Relaxed structures: MgSnAs2

Films of MgSnAs2 with (11-20) faces were cut to different thicknesses. Each has the bulk's composition, and bare surfaces. Indices refer to the conventional cell of the ordered crystal (R3m). The in-plane lattice was held at the bulk's, and all atoms relaxed.

The (11-20) surface of MgSnAs2 (R3m), 4.3 Å film, relaxed in PBEsol (VASP):
8
Lattice="7.352 0.0003 0 -2.5034 6.9959 0 0 0 15.1449" pbc="T T F"
As 5.954 1.044 6.068
As 0.948 4.519 6.472
Sn 1.47 6.977 7.177
Mg -1.138 3.201 7.485
Mg -2.39 6.699 7.66
Sn 2.722 3.48 7.968
As 2.2 1.021 8.673
As 4.702 4.542 9.077

The (11-20) surface of MgSnAs2 (R3m), 6.4 Å film, relaxed in PBEsol (VASP):
12
Lattice="7.352 0.0003 0 -2.5034 6.9959 0 0 0 17.2898" pbc="T T F"
As 6.127 0.852 6.164
As 1.226 4.348 6.346
Mg -1.18 3.359 6.884
Sn 1.446 6.866 6.901
Mg 6.915 0.141 8.645
As 2.195 0.968 8.645
Sn 2.393 3.684 8.645
As 4.812 4.587 8.645
Mg -1.18 3.359 10.405
Sn 1.446 6.866 10.389
As 1.226 4.348 10.943
As 6.127 0.852 11.126

The (11-20) surface of MgSnAs2 (R3m), 8.6 Å film, relaxed in PBEsol (VASP):
16
Lattice="7.352 0.0003 0 -2.5034 6.9959 0 0 0 19.4346" pbc="T T F"
As 6.092 0.884 6.009
As 1.195 4.344 6.489
Sn 1.51 6.89 6.957
Mg -1.15 3.231 7.153
Mg 7.055 0.035 8.341
As 2.257 0.931 8.634
Sn 2.489 3.626 8.645
As 4.873 4.546 8.878
As 6.125 1.048 10.557
Sn 3.741 0.128 10.79
As 1.006 4.429 10.801
Mg 5.803 3.533 11.094
Mg -2.401 6.729 12.281
Sn 2.762 3.392 12.478
As 2.446 0.846 12.946
As 4.841 4.382 13.426
